Relaxed structures: NiO

Biaxial strain was applied to NiO in the (11-20) plane. Positive strain is tensile. The atoms and the rest of the lattice relaxed, so that the only stress is the imposed one.

NiO (R-3m), -2.4% biaxial strain in the (11-20) plane, spin-polarized, relaxed in PBEsol (VASP):
{"group": "C2/m", "cell": {"a": 4.898, "b": 3.002, "c": 2.834, "beta": 124.83}, "sites": [["Ni", "2a", 0, 0, 0], ["O", "2d", 0, 0.5, 0.5]]}

NiO (R-3m), -1.2% biaxial strain in the (11-20) plane, spin-polarized, relaxed in PBEsol (VASP):
{"group": "C2/m", "cell": {"a": 4.959, "b": 2.962, "c": 2.869, "beta": 124.83}, "sites": [["Ni", "2a", 0, 0, 0], ["O", "2d", 0, 0.5, 0.5]]}

NiO (R-3m), +1.2% biaxial strain in the (11-20) plane, spin-polarized, relaxed in PBEsol (VASP):
{"group": "C2/m", "cell": {"a": 5.079, "b": 2.886, "c": 2.939, "beta": 124.83}, "sites": [["Ni", "2a", 0, 0, 0], ["O", "2d", 0, 0.5, 0.5]]}

NiO (R-3m), +2.4% biaxial strain in the (11-20) plane, spin-polarized, relaxed in PBEsol (VASP):
{"group": "C2/m", "cell": {"a": 5.139, "b": 2.85, "c": 2.974, "beta": 124.83}, "sites": [["Ni", "2a", 0, 0, 0], ["O", "2d", 0, 0.5, 0.5]]}

NiO (R-3m), +2.4% biaxial strain in the (11-20) plane, other dimensions held, spin-polarized, relaxed in PBEsol (VASP):
{"group": "C2/m", "cell": {"a": 5.139, "b": 2.923, "c": 2.974, "beta": 124.83}, "sites": [["Ni", "2a", 0, 0, 0], ["O", "2d", 0, 0.5, 0.5]]}
